Relaxed structures: Cd4SiS6

In Cd4SiS6, every Si atom was replaced by Ge or Sn. Each began in the structure of Cd4SiS6, and the atoms and the lattice relaxed within its symmetry.

Cd4GeS6 (Cc), relaxed in PBEsol (GPAW):
{"group": "Cc", "cell": {"a": 12.301, "b": 7.086, "c": 12.336, "beta": 110.06}, "sites": [["Cd", "4a", 0.0006, 0.1117, 0.4996], ["Cd", "4a", 0.0282, 0.3926, 0.8119], ["Cd", "4a", 0.1853, 0.0815, 0.3089], ["Cd", "4a", 0.3175, 0.3023, 0.6522], ["Ge", "4a", 0.2511, 0.229, 0.0624], ["S", "4a", 0.0068, 0.2549, 0.3148], ["S", "4a", 0.061, 0.2387, 0.0094], ["S", "4a", 0.1334, 0.2231, 0.6944], ["S", "4a", 0.2952, 0.4827, 0.9794], ["S", "4a", 0.3281, 0.0224, 0.5127], ["S", "4a", 0.3285, 0.2798, 0.2506]]}

Cd4GeS6 (Cc), held on the lattice of Cd4SiS6, relaxed in PBEsol (GPAW):
{"group": "Cc", "cell": {"a": 12.274, "b": 7.02, "c": 12.291, "beta": 110.42}, "sites": [["Cd", "4a", 0.0288, 0.392, 0.8123], ["Cd", "4a", 0.1867, 0.0835, 0.3091], ["Cd", "4a", 0.3168, 0.305, 0.6523], ["Cd", "4a", 0.499, 0.3873, 0.9992], ["Ge", "4a", 0.2506, 0.2293, 0.0621], ["S", "4a", 0.0072, 0.2539, 0.3147], ["S", "4a", 0.0603, 0.2402, 0.0111], ["S", "4a", 0.1336, 0.2235, 0.6945], ["S", "4a", 0.2929, 0.4833, 0.9764], ["S", "4a", 0.3296, 0.2842, 0.2509], ["S", "4a", 0.33, 0.0224, 0.5138]]}
